Relaxed structures: Hf4ZrN5

One point defect at a time was put into Hf4ZrN5: Hf vacancy (site 1 of 4); Hf vacancy (site 2 of 4); Hf vacancy (site 3 of 4). The perfect cell has 30 atoms. Its lattice was held, and the atoms relaxed.

Hf4ZrN5 (Cm), relaxed in PBEsol (VASP):
{"group": "Cm", "cell": {"a": 5.971, "b": 3.448, "c": 14.199, "beta": 98.06}, "sites": [["Hf", "2a", 0.0996, 0.5, 0.7986], ["Hf", "2a", 0.1999, 0, 0.5995], ["Hf", "2a", 0.3001, 0.5, 0.4004], ["Hf", "2a", 0.4007, 0, 0.2017], ["N", "2a", 0.0495, 0.5, 0.6489], ["N", "2a", 0.1499, 0, 0.45], ["N", "2a", 0.2502, 0.5, 0.2507], ["N", "2a", 0.3512, 0, 0.0537], ["N", "2a", 0.4489, 0.5, 0.8468], ["Zr", "2a", 0, 0, 0.9998]]}

A neutral Hf vacancy (site 1 of 4) in Hf4ZrN5 (Cm), 30-atom cell, relaxed in PBEsol (VASP):
29
Lattice="-5.1714 -2.9857 0 -5.1714 2.9857 0 1.7238 -0.9952 -14.0587" pbc="T T T"
N -5.177 0.998 -13.551
N -6.894 -1.989 -13.274
N -3.448 -1.993 -13.274
Hf -3.444 -1.992 -11.174
Hf -1.721 0.993 -11.174
N -5.168 -2.731 -10.429
N -7.114 -0.13 -10.429
N -3.226 -0.128 -10.429
Hf -5.172 -2.946 -8.42
Hf -6.93 -0.02 -8.42
Hf -3.412 -0.021 -8.418
N -5.171 -0.96 -7.74
N -1.691 -1.014 -7.737
N -3.478 1.972 -7.74
Hf -5.17 -0.993 -5.634
Hf -1.721 -0.997 -5.632
Hf -3.449 1.988 -5.634
N -6.893 -1.989 -4.941
N -3.448 -1.993 -4.941
N -5.17 0.995 -4.942
Hf -3.438 -1.984 -2.847
Hf -5.184 1.003 -2.839
Hf -1.724 0.984 -2.847
N -5.159 -2.976 -2.174
N -6.897 -0.016 -2.174
N -3.46 0.007 -2.176
Zr -6.894 0.019 -0.04
Zr -3.442 -0.003 -0.043
Zr -0.016 -0.011 -0.04

A neutral Hf vacancy (site 2 of 4) in Hf4ZrN5 (Cm), 30-atom cell, relaxed in PBEsol (VASP):
29
Lattice="-5.1714 -2.9857 0 -5.1714 2.9857 0 1.7238 -0.9952 -14.0587" pbc="T T T"
N -6.885 -1.98 -13.328
N -3.452 -2.005 -13.328
N -5.181 1.001 -13.33
Hf -3.446 -1.964 -11.259
Hf -5.163 0.99 -11.262
Hf -1.746 0.98 -11.259
N -3.455 0.004 -10.724
N -5.169 -2.983 -10.497
N -6.897 -0.003 -10.497
Hf -6.892 -0.001 -8.376
Hf 0.003 -0.002 -8.376
N -5.386 -1.124 -7.638
N -1.506 -1.121 -7.639
N -8.615 -0.745 -7.638
Hf -5.211 -1.019 -5.626
Hf -1.682 -1.019 -5.624
Hf -8.618 -0.949 -5.626
N -3.446 -1.95 -4.945
N -5.134 0.974 -4.944
N -1.758 0.974 -4.945
Hf -3.446 -1.987 -2.835
Hf -5.167 0.993 -2.837
Hf -1.726 0.992 -2.835
N -5.169 -2.985 -2.162
N -6.895 -0.003 -2.162
N -3.447 0 -2.159
Zr -6.888 0.005 -0.022
Zr -3.459 0.006 -0.009
Zr -5.172 2.977 -0.022

A neutral Hf vacancy (site 3 of 4) in Hf4ZrN5 (Cm), 30-atom cell, relaxed in PBEsol (VASP):
29
Lattice="-5.1714 -2.9857 0 -5.1714 2.9857 0 1.7238 -0.9952 -14.0587" pbc="T T T"
N -3.446 -1.989 -13.312
N -5.172 0.993 -13.312
N -1.722 0.994 -13.318
Hf -3.448 -2.004 -11.239
Hf -5.16 1.002 -11.239
Hf -1.738 1.003 -11.236
N -6.88 0.01 -10.557
N -3.449 -0.018 -10.557
N -0.015 0.009 -10.559
Hf -6.915 -0.013 -8.468
Hf -3.447 0.024 -8.468
Hf 0.01 -0.006 -8.47
N -3.453 1.994 -7.934
N -5.17 -0.993 -7.695
N -1.725 -0.997 -7.695
Hf -5.17 -0.997 -5.577
Hf -1.721 -0.996 -5.577
N -3.445 -1.741 -4.841
N -5.386 0.868 -4.841
N -1.508 0.87 -4.84
Hf -3.448 -1.952 -2.825
Hf -5.205 0.976 -2.825
Hf -1.689 0.975 -2.823
N -6.926 -0.019 -2.163
N -3.447 0.036 -2.163
N 0.033 -0.019 -2.16
Zr -6.895 -0.001 -0.004
Zr -3.446 0.001 -0.004
Zr -5.17 2.985 -0.002
